Relaxed structures: Hf4AuC2S

One point defect at a time was put into Hf4AuC2S: C vacancy; S vacancy; Kr interstitial. The perfect cell has 32 atoms. Its lattice was held, and the atoms relaxed.

A neutral C vacancy in Hf4AuC2S (P-6m2), 32-atom cell, relaxed in PBEsol:
{"group": "P3m1", "cell": {"a": 6.595, "c": 12.961}, "sites": [["Au", "1c", "2/3", "1/3", 0.9988], ["Au", "3d", 0.1648, 0.3295, 0.0014], ["C", "1a", 0, 0, 0.7334], ["C", "3d", 0.0005, 0.5002, 0.7341], ["C", "3d", 0.5, 0.0001, 0.266], ["Hf", "1b", "1/3", "2/3", 0.1717], ["Hf", "1b", "1/3", "2/3", 0.8309], ["Hf", "1c", "2/3", "1/3", 0.3617], ["Hf", "1c", "2/3", "1/3", 0.639], ["Hf", "3d", 0.1665, 0.3331, 0.6384], ["Hf", "3d", 0.1696, 0.3392, 0.3632], ["Hf", "3d", 0.3335, 0.1668, 0.8294], ["Hf", "3d", 0.3463, 0.1732, 0.1672], ["S", "1b", "1/3", "2/3", 0.4974], ["S", "3d", 0.3329, 0.1664, 0.5004]]}

A neutral S vacancy in Hf4AuC2S (P-6m2), 32-atom cell, relaxed in PBEsol:
{"group": "P-6m2", "cell": {"a": 6.595, "c": 12.961}, "sites": [["Au", "1a", 0, 0, 0], ["Au", "3j", 0.5041, 0.0081, 0], ["C", "2h", "1/3", "2/3", 0.2689], ["C", "6n", 0.3318, 0.1659, 0.2686], ["Hf", "2g", 0, 0, 0.3618], ["Hf", "2i", "2/3", "1/3", 0.1738], ["Hf", "6n", 0.1672, 0.3344, 0.1706], ["Hf", "6n", 0.5001, 0.0001, 0.3632], ["S", "3k", 0.1673, 0.3347, 0.5]]}

A neutral Kr interstitial in Hf4AuC2S (P-6m2), 32-atom cell, relaxed in PBEsol:
33
Lattice="6.595 0 0 -3.2975 5.7114 0 0 0 12.9609" pbc="T T T"
Au 3.839 0.249 0
Au 1.467 1.097 -0.001
Au 4.813 2.601 0
Au 0.591 3.463 0
Kr 3.144 4.689 0.002
Hf -0.044 1.875 2.317
Hf 3.266 1.863 2.303
Hf -1.599 4.736 2.266
Hf 1.588 4.741 2.374
C 1.621 0.922 3.52
C 4.908 0.935 3.537
C -0.023 3.78 3.53
C 3.288 3.788 3.471
Hf 1.632 2.826 4.726
Hf 4.915 2.84 4.721
Hf -0.037 5.695 4.737
Hf 3.282 5.686 4.712
S -0.024 1.88 6.48
S 3.276 1.885 6.48
S -1.683 4.735 6.48
S 1.629 4.736 6.48
Hf 1.632 2.826 8.235
Hf 4.915 2.84 8.24
Hf -0.037 5.695 8.224
Hf 3.282 5.685 8.248
C 1.621 0.922 9.44
C 4.908 0.935 9.423
C -0.023 3.78 9.431
C 3.288 3.788 9.49
Hf -0.044 1.875 10.644
Hf 1.589 4.741 10.587
Hf 3.266 1.863 10.658
Hf -1.599 4.736 10.695
